Relaxed structures: CdSnO3

Biaxial strain was applied to CdSnO3 in the (0001) plane. Positive strain is tensile. Indices refer to the conventional cell of the ordered crystal (R-3c). The atoms and the rest of the lattice relaxed, so that the only stress is the imposed one.

CdSnO3 (R-3c), unstable to distortion according to a learned potential, relaxed in r2SCAN (VASP):
{"group": "R-3c", "cell": {"a": 5.57, "c": 13.838}, "sites": [["Cd", "6a", 0, 0, 0.25], ["O", "18e", 0, 0.3933, 0.25], ["Sn", "6b", 0, 0, 0]]}

CdSnO3 (R-3c), unstable to distortion according to a learned potential, relaxed in PBEsol (VASP):
{"group": "R-3c", "cell": {"a": 5.573, "c": 13.819}, "sites": [["Cd", "6a", 0, 0, 0.25], ["O", "18e", 0, 0.3902, 0.75], ["Sn", "6b", 0, 0, 0]]}

CdSnO3 (R-3c), -2% biaxial strain in the (0001) plane, relaxed in r2SCAN (VASP):
{"group": "R-3c", "cell": {"a": 5.459, "c": 14.127}, "sites": [["Cd", "6a", 0, 0, 0.25], ["O", "18e", 0, 0.3955, 0.75], ["Sn", "6b", 0, 0, 0]]}

CdSnO3 (R-3c), -2% biaxial strain in the (0001) plane, relaxed in PBEsol (VASP):
{"group": "R-3c", "cell": {"a": 5.461, "c": 14.121}, "sites": [["Cd", "6a", 0, 0, 0.25], ["O", "18e", 0, 0.3927, 0.75], ["Sn", "6b", 0, 0, 0]]}

CdSnO3 (R-3c), -1% biaxial strain in the (0001) plane, relaxed in r2SCAN (VASP):
{"group": "R-3c", "cell": {"a": 5.515, "c": 13.979}, "sites": [["Cd", "6a", 0, 0, 0.25], ["O", "18e", 0, 0.3943, 0.25], ["Sn", "6b", 0, 0, 0]]}

CdSnO3 (R-3c), -1% biaxial strain in the (0001) plane, relaxed in PBEsol (VASP):
{"group": "R-3c", "cell": {"a": 5.517, "c": 13.966}, "sites": [["Cd", "6a", 0, 0, 0.25], ["O", "18e", 0, 0.3914, 0.25], ["Sn", "6b", 0, 0, 0]]}

CdSnO3 (R-3c), +1% biaxial strain in the (0001) plane, relaxed in r2SCAN (VASP):
{"group": "R-3c", "cell": {"a": 5.626, "c": 13.704}, "sites": [["Cd", "6a", 0, 0, 0.25], ["O", "18e", 0, 0.3924, 0.25], ["Sn", "6b", 0, 0, 0]]}

CdSnO3 (R-3c), +1% biaxial strain in the (0001) plane, relaxed in PBEsol (VASP):
{"group": "R-3c", "cell": {"a": 5.629, "c": 13.678}, "sites": [["Cd", "6a", 0, 0, 0.25], ["O", "18e", 0, 0.3891, 0.25], ["Sn", "6b", 0, 0, 0]]}

CdSnO3 (R-3c), +2% biaxial strain in the (0001) plane, relaxed in r2SCAN (VASP):
{"group": "R-3c", "cell": {"a": 5.682, "c": 13.578}, "sites": [["Cd", "6a", 0, 0, 0.25], ["O", "18e", 0, 0.3916, 0.25], ["Sn", "6b", 0, 0, 0]]}

CdSnO3 (R-3c), +2% biaxial strain in the (0001) plane, relaxed in PBEsol (VASP):
{"group": "R-3c", "cell": {"a": 5.684, "c": 13.545}, "sites": [["Cd", "6a", 0, 0, 0.25], ["O", "18e", 0, 0.3881, 0.25], ["Sn", "6b", 0, 0, 0]]}

CdSnO3 (R-3c), +2% biaxial strain in the (0001) plane, other dimensions held, relaxed in r2SCAN (VASP):
{"group": "R-3c", "cell": {"a": 5.682, "c": 13.838}, "sites": [["Cd", "6a", 0, 0, 0.25], ["O", "18e", 0, 0.3922, 0.25], ["Sn", "6b", 0, 0, 0]]}

CdSnO3 (R-3c), +2% biaxial strain in the (0001) plane, other dimensions held, relaxed in PBEsol (VASP):
{"group": "R-3c", "cell": {"a": 5.684, "c": 13.819}, "sites": [["Cd", "6a", 0, 0, 0.25], ["O", "18e", 0, 0.3888, 0.25], ["Sn", "6b", 0, 0, 0]]}
